Relaxed structures: MgSiN2

In MgSiN2, one Si atom in 8 was replaced by Co or As. All runs used one cell of 32 atoms, in which the atoms and the lattice relaxed.

Co substituting for Si in MgSiN2 (Pna21), 1 in 8, spin-polarized, relaxed in HSE06:
32
Lattice="-5.3099 0.0005 -5.0033 5.3134 -0.0004 -5.0071 0.0023 -6.4555 -5.0051" pbc="T T T"
N 0.592 -5.446 -12.874
Si -0.376 -4.056 -12.407
N -2.962 -5.831 -10.72
N 2.42 -5.839 -10.717
N -0.253 -3.857 -10.683
Mg 0.479 -5.672 -10.019
Mg -2.195 -4.04 -10.014
Mg 3.109 -4.015 -9.99
Si 0.377 -2.42 -9.944
N 0.261 -2.62 -8.21
N -2.389 -0.609 -8.214
N 0.594 -5.455 -7.927
N -2.075 -4.238 -7.911
N 3.25 -4.243 -7.88
Si -0.378 -4.06 -7.487
Mg -3.091 -2.43 -7.501
Mg 2.209 -2.439 -7.513
Mg -0.451 -0.798 -7.511
Si -3.024 -5.642 -7.439
Si 2.277 -5.648 -7.45
N -0.298 -3.917 -5.753
N -3.243 -2.225 -5.378
N 2.195 -2.225 -5.42
N 4.761 -0.988 -5.373
N -0.652 -0.92 -5.422
Mg 0.451 -5.662 -4.968
Co 0.384 -2.418 -4.946
Si -2.323 -0.789 -4.945
Si 3.069 -0.797 -4.941
N -2.413 -0.608 -3.21
N 0.251 -2.607 -3.104
Mg -0.464 -0.772 -2.492

Co substituting for Si in MgSiN2 (Pna21), 1 in 8, spin-polarized, relaxed in PBEsol (doubtful):
32
Lattice="-5.2746 -0.0058 -4.9621 5.3357 -0.0038 -5.027 0.0294 -6.5089 -5.0007" pbc="T T T"
N 0.651 -5.506 -12.855
Si -0.324 -4.112 -12.409
N -2.882 -5.892 -10.682
N 2.481 -5.881 -10.7
N -0.185 -3.884 -10.683
Mg 0.543 -5.705 -10.007
Mg -2.14 -4.078 -9.994
Mg 3.19 -4.044 -10.001
Si 0.437 -2.443 -9.933
N 0.311 -2.651 -8.196
N -2.336 -0.638 -8.175
N 0.627 -5.51 -7.92
N -2.031 -4.273 -7.875
N 3.266 -4.297 -7.898
Si 2.314 -5.712 -7.459
Si -0.316 -4.095 -7.455
Mg -3.07 -2.462 -7.498
Mg 2.262 -2.477 -7.51
Mg -0.387 -0.827 -7.471
Si -2.982 -5.688 -7.404
N -0.231 -3.955 -5.716
N 2.224 -2.25 -5.433
N -3.201 -2.248 -5.362
N 4.792 -0.998 -5.394
N -0.597 -0.917 -5.345
Mg 0.477 -5.716 -4.965
Si 3.093 -0.807 -4.956
Co 0.421 -2.404 -4.947
Si -2.292 -0.806 -4.902
N -2.414 -0.62 -3.17
N 0.187 -2.622 -3.146
Mg -0.453 -0.773 -2.497

Co substituting for Si in MgSiN2 (Pna21), 1 in 8, spin-polarized, relaxed in r2SCAN:
32
Lattice="-5.3169 0.0003 -5.0101 5.3199 0 -5.0134 0.0017 -6.4594 -5.0116" pbc="T T T"
N 0.591 -5.45 -12.889
Si -0.378 -4.058 -12.42
N -2.971 -5.834 -10.735
N 2.423 -5.842 -10.731
N -0.256 -3.861 -10.693
Mg 0.479 -5.678 -10.034
Mg -2.201 -4.042 -10.03
Mg 3.116 -4.014 -10.002
Si 0.378 -2.422 -9.956
N 0.262 -2.622 -8.22
N -2.391 -0.609 -8.225
N 0.594 -5.46 -7.941
N -2.08 -4.239 -7.925
N 3.253 -4.245 -7.889
Si 2.278 -5.652 -7.459
Si -0.38 -4.064 -7.498
Mg -3.098 -2.431 -7.512
Mg 2.21 -2.44 -7.522
Mg -0.452 -0.8 -7.517
Si -3.029 -5.645 -7.449
N -0.301 -3.925 -5.764
N -3.246 -2.227 -5.385
N 2.203 -2.223 -5.431
N 4.77 -0.988 -5.38
N -0.656 -0.915 -5.431
Mg 0.449 -5.664 -4.973
Co 0.386 -2.42 -4.952
Si -2.326 -0.788 -4.952
Si 3.076 -0.796 -4.947
N -2.416 -0.609 -3.215
N 0.252 -2.61 -3.102
Mg -0.464 -0.774 -2.498

As substituting for Si in MgSiN2 (Pna21), 1 in 8, spin-polarized, relaxed in HSE06:
32
Lattice="-5.3815 0.0371 -4.9716 5.4085 -0.0191 -5.0002 0.0479 -6.4218 -4.9742" pbc="T T T"
N 0.68 -5.386 -12.821
Si -0.336 -4.02 -12.372
N 2.496 -5.862 -10.663
N -2.992 -5.764 -10.663
N -0.185 -3.828 -10.649
Mg 0.543 -5.645 -9.975
Mg 3.19 -4.018 -9.981
Mg -2.1 -4.063 -9.931
Si 0.416 -2.389 -9.888
N 0.306 -2.584 -8.149
N 0.642 -5.407 -7.863
N 3.363 -4.264 -7.883
N -2.044 -4.207 -7.812
Mg 2.304 -2.459 -7.501
Mg -3.137 -2.411 -7.459
Mg -0.476 -0.75 -7.533
Si -3.03 -5.606 -7.384
Si 2.347 -5.632 -7.424
Si -0.337 -4.009 -7.415
N -0.273 -3.818 -5.666
N 2.466 -2.343 -5.437
N -0.764 -0.856 -5.447
N -3.302 -2.205 -5.339
N 4.879 -0.969 -5.317
Mg 0.512 -5.584 -4.944
As 0.422 -2.282 -4.949
Si -2.408 -0.756 -4.925
Si 3.159 -0.844 -4.932
N -2.45 -0.589 -3.192
N 2.936 -0.638 -3.209
N 0.244 -2.569 -3.124
Mg -0.496 -0.747 -2.439

As substituting for Si in MgSiN2 (Pna21), 1 in 8, spin-polarized, relaxed in PBEsol:
32
Lattice="-5.3825 0.0324 -4.9911 5.4064 -0.0148 -5.0164 0.0408 -6.4597 -4.9924" pbc="T T T"
N 0.666 -5.421 -12.868
Si -0.344 -4.045 -12.412
N 2.487 -5.89 -10.7
N -3 -5.799 -10.701
N -0.19 -3.85 -10.681
Mg 0.533 -5.671 -10.009
Mg -2.117 -4.081 -9.973
Mg 3.175 -4.043 -10.01
Si 0.414 -2.404 -9.921
N 0.301 -2.601 -8.173
N 0.632 -5.443 -7.899
N 3.35 -4.284 -7.907
N -2.06 -4.23 -7.853
Mg -0.472 -0.756 -7.559
Si 2.338 -5.663 -7.451
Mg 2.304 -2.467 -7.536
Mg -3.135 -2.426 -7.478
Si -3.038 -5.639 -7.414
Si -0.348 -4.04 -7.446
N -0.291 -3.871 -5.691
N 2.448 -2.339 -5.465
N -0.747 -0.842 -5.474
N -3.293 -2.219 -5.355
N 4.88 -0.974 -5.336
Mg 0.499 -5.626 -4.957
As 0.425 -2.32 -4.974
Si -2.398 -0.757 -4.943
Si 3.156 -0.84 -4.949
N -2.447 -0.593 -3.203
N 2.934 -0.641 -3.219
N 0.245 -2.585 -3.119
Mg -0.49 -0.753 -2.448

As substituting for Si in MgSiN2 (Pna21), 1 in 8, spin-polarized, relaxed in r2SCAN:
32
Lattice="-5.3879 0.0358 -4.9795 5.4137 -0.0172 -5.0068 0.0454 -6.4319 -4.9811" pbc="T T T"
N 0.677 -5.395 -12.84
Si -0.34 -4.028 -12.387
N 2.496 -5.869 -10.677
N -3.001 -5.773 -10.678
N -0.188 -3.833 -10.662
Mg 0.542 -5.652 -9.99
Mg 3.189 -4.023 -9.993
Mg -2.106 -4.069 -9.948
Si 0.416 -2.393 -9.901
N 0.305 -2.589 -8.159
N 0.639 -5.417 -7.877
N 3.363 -4.269 -7.892
N -2.051 -4.213 -7.827
Mg 2.304 -2.461 -7.513
Mg -3.141 -2.415 -7.47
Mg -0.477 -0.752 -7.546
Si -3.037 -5.615 -7.394
Si 2.346 -5.64 -7.434
Si -0.342 -4.017 -7.427
N -0.282 -3.834 -5.675
N -0.766 -0.844 -5.461
N 2.474 -2.341 -5.45
N -3.304 -2.209 -5.346
N 4.886 -0.969 -5.324
As 0.421 -2.293 -4.957
Mg 0.51 -5.595 -4.949
Si -2.409 -0.755 -4.931
Si 3.163 -0.841 -4.937
N -2.452 -0.59 -3.197
N 2.94 -0.638 -3.213
N 0.244 -2.574 -3.119
Mg -0.496 -0.748 -2.444
